Relaxed structures: Si5C2Ge3

One point defect at a time was put into Si5C2Ge3: C vacancy (site 2 of 2); H interstitial. The perfect cell has 30 atoms. Its lattice was held, and the atoms relaxed.

Si5C2Ge3 (R3m), relaxed in PBEsol (Quantum ESPRESSO):
{"group": "R3m", "cell": {"a": 3.553, "c": 44.829}, "sites": [["C", "3a", 0, 0, 0.243], ["C", "3a", 0, 0, 0.8557], ["Ge", "3a", 0, 0, 0.0492], ["Ge", "3a", 0, 0, 0.4573], ["Ge", "3a", 0, 0, 0.6409], ["Si", "3a", 0, 0, 0.201], ["Si", "3a", 0, 0, 0.405], ["Si", "3a", 0, 0, 0.5878], ["Si", "3a", 0, 0, 0.8135], ["Si", "3a", 0, 0, 0.9966]]}

A neutral C vacancy (site 2 of 2) in Si5C2Ge3 (R3m), 30-atom cell, relaxed in PBEsol (Quantum ESPRESSO):
29
Lattice="0 6.1547 0 5.3301 3.0774 0 -1.7767 -1.0258 -14.9431" pbc="T T T"
Ge -0.12 2.035 -12.781
Ge 3.479 8.11 -12.781
Ge 1.649 5.055 -12.697
Si 1.661 0.995 -11.746
Si 3.469 4.018 -11.746
Si -0.139 4.023 -11.6
Ge 3.432 4.475 -9.393
Ge 2.038 6.889 -9.393
Ge -0.344 3.904 -9.135
Si -0.062 0.059 -8.484
Si 1.797 2.994 -8.484
Si 3.696 6.237 -6.982
C 0.056 0.059 -6.573
C 1.855 3.096 -6.573
Si 1.665 5.065 -6.106
Si 0.26 1.987 -6.034
Si 3.627 2.309 -6.034
C 1.842 5.166 -4.184
C 0.085 2.076 -4.134
C 3.618 2.113 -4.134
Si 0.042 4.127 -3.623
Si 3.614 4.154 -3.614
Si 1.851 7.208 -3.614
Ge -0.018 4.093 -1.219
Ge 3.562 4.129 -1.217
Ge 1.804 7.175 -1.217
Si 1.778 3.086 -0.211
Si 0.008 6.152 -0.211
Si 3.543 6.149 -0.136

A neutral H interstitial in Si5C2Ge3 (R3m), 30-atom cell, relaxed in PBEsol (Quantum ESPRESSO):
31
Lattice="0 6.1547 0 5.3301 3.0774 0 -1.7767 -1.0258 -14.9431" pbc="T T T"
Ge 0.048 2.025 -12.765
Ge 3.613 8.175 -12.764
Ge 1.847 5.087 -12.679
Si 0.043 4.067 -11.727
Si 3.632 4.054 -11.717
Si 1.826 7.169 -11.747
Ge 1.775 1.032 -9.411
Ge 0.01 4.1 -9.384
Ge 3.571 4.085 -9.378
Si 1.782 3.067 -8.357
Si 0.02 6.152 -8.353
Si 3.545 6.156 -8.396
C 1.777 3.071 -6.464
C 0.014 6.156 -6.461
C 3.543 6.157 -6.512
Si -0.029 2.068 -5.95
Si 1.784 5.119 -5.927
Si 3.566 8.203 -5.93
C -0.279 2.212 -4.101
C 1.849 5.033 -4.055
C 3.671 8.191 -4.058
H 0.586 1.713 -3.583
Si -0.018 4.144 -3.558
Si 3.509 4.097 -3.556
Si 2.583 6.714 -3.284
Ge -0.002 4.066 -1.181
Ge 3.587 4.122 -1.179
Ge 1.818 7.159 -1.125
Si 1.808 3.086 -0.183
Si 0.013 6.122 -0.183
Si 3.586 6.136 -0.086
